Relaxed structures: Mg3NbIr4

In Mg3NbIr4, one Mg atom in 12 (site 3 of 3) was replaced by Sn or Pb. All runs used one cell of 32 atoms, in which the atoms and the lattice relaxed.

Mg3NbIr4 (P4/mmm), relaxed in HSE06:
{"group": "P4/mmm", "cell": {"a": 4.379, "c": 6.202}, "sites": [["Ir", "4i", 0, 0.5, 0.2533], ["Mg", "1a", 0, 0, 0], ["Mg", "1b", 0, 0, 0.5], ["Mg", "1c", 0.5, 0.5, 0], ["Nb", "1d", 0.5, 0.5, 0.5]]}

Mg3NbIr4 (P4/mmm), relaxed in HISS:
{"group": "P4/mmm", "cell": {"a": 4.367, "c": 6.171}, "sites": [["Ir", "4i", 0, 0.5, 0.2533], ["Mg", "1a", 0, 0, 0], ["Mg", "1b", 0, 0, 0.5], ["Mg", "1c", 0.5, 0.5, 0], ["Nb", "1d", 0.5, 0.5, 0.5]]}

Sn substituting for Mg (site 3 of 3) in Mg3NbIr4 (P4/mmm), 1 in 12, relaxed in r2SCAN:
{"group": "I4/mmm", "cell": {"a": 8.802, "c": 12.527}, "sites": [["Ir", "16n", 0, 0.2498, 0.1269], ["Ir", "16n", 0, 0.2516, 0.3729], ["Mg", "2a", 0, 0, 0], ["Mg", "4c", 0, 0.5, 0], ["Mg", "8f", 0.25, 0.25, 0.25], ["Mg", "8h", 0.2476, 0.2476, 0], ["Nb", "4d", 0, 0.5, 0.25], ["Nb", "4e", 0, 0, 0.2471], ["Sn", "2b", 0, 0, 0.5]]}

Sn substituting for Mg (site 3 of 3) in Mg3NbIr4 (P4/mmm), 1 in 12, relaxed in PBEsol:
{"group": "I4/mmm", "cell": {"a": 8.767, "c": 12.5}, "sites": [["Ir", "16n", 0, 0.2499, 0.3729], ["Ir", "16n", 0, 0.2516, 0.1272], ["Mg", "2b", 0, 0, 0.5], ["Mg", "4c", 0, 0.5, 0], ["Mg", "8f", 0.25, 0.25, 0.25], ["Mg", "8h", 0.2477, 0.2477, 0.5], ["Nb", "4d", 0, 0.5, 0.25], ["Nb", "4e", 0, 0, 0.253], ["Sn", "2a", 0, 0, 0]]}

Sn substituting for Mg (site 3 of 3) in Mg3NbIr4 (P4/mmm), 1 in 12, relaxed in HSE06:
{"group": "I4/mmm", "cell": {"a": 8.771, "c": 12.477}, "sites": [["Ir", "16n", 0, 0.2498, 0.1272], ["Ir", "16n", 0, 0.2514, 0.3726], ["Mg", "2a", 0, 0, 0], ["Mg", "4c", 0, 0.5, 0], ["Mg", "8f", 0.25, 0.25, 0.25], ["Mg", "8h", 0.2475, 0.2475, 0], ["Nb", "4d", 0, 0.5, 0.25], ["Nb", "4e", 0, 0, 0.2469], ["Sn", "2b", 0, 0, 0.5]]}

Pb substituting for Mg (site 3 of 3) in Mg3NbIr4 (P4/mmm), 1 in 12, relaxed in r2SCAN:
{"group": "I4/mmm", "cell": {"a": 8.82, "c": 12.572}, "sites": [["Ir", "16n", 0, 0.249, 0.3733], ["Ir", "16n", 0, 0.2547, 0.1289], ["Mg", "2b", 0, 0, 0.5], ["Mg", "4c", 0, 0.5, 0], ["Mg", "8f", 0.25, 0.25, 0.25], ["Mg", "8h", 0.2472, 0.2472, 0.5], ["Nb", "4d", 0, 0.5, 0.25], ["Nb", "4e", 0, 0, 0.2534], ["Pb", "2a", 0, 0, 0]]}

Pb substituting for Mg (site 3 of 3) in Mg3NbIr4 (P4/mmm), 1 in 12, relaxed in PBEsol:
{"group": "I4/mmm", "cell": {"a": 8.784, "c": 12.545}, "sites": [["Ir", "16n", 0, 0.2492, 0.373], ["Ir", "16n", 0, 0.2545, 0.129], ["Mg", "2b", 0, 0, 0.5], ["Mg", "4c", 0, 0.5, 0], ["Mg", "8f", 0.25, 0.25, 0.25], ["Mg", "8h", 0.2474, 0.2474, 0.5], ["Nb", "4d", 0, 0.5, 0.25], ["Nb", "4e", 0, 0, 0.2535], ["Pb", "2a", 0, 0, 0]]}

Pb substituting for Mg (site 3 of 3) in Mg3NbIr4 (P4/mmm), 1 in 12, relaxed in HSE06:
{"group": "I4/mmm", "cell": {"a": 8.787, "c": 12.523}, "sites": [["Ir", "16n", 0, 0.2491, 0.127], ["Ir", "16n", 0, 0.2542, 0.3709], ["Mg", "2a", 0, 0, 0], ["Mg", "4c", 0, 0.5, 0], ["Mg", "8f", 0.25, 0.25, 0.25], ["Mg", "8h", 0.2471, 0.2471, 0], ["Nb", "4d", 0, 0.5, 0.25], ["Nb", "4e", 0, 0, 0.2465], ["Pb", "2b", 0, 0, 0.5]]}

Pb substituting for Mg (site 3 of 3) in Mg3NbIr4 (P4/mmm), 1 in 12, relaxed in HISS:
{"group": "I4/mmm", "cell": {"a": 8.763, "c": 12.457}, "sites": [["Ir", "16n", 0, 0.2491, 0.3731], ["Ir", "16n", 0, 0.2539, 0.129], ["Mg", "2b", 0, 0, 0.5], ["Mg", "4c", 0, 0.5, 0], ["Mg", "8f", 0.25, 0.25, 0.25], ["Mg", "8h", 0.2471, 0.2471, 0.5], ["Nb", "4d", 0, 0.5, 0.25], ["Nb", "4e", 0, 0, 0.2533], ["Pb", "2a", 0, 0, 0]]}
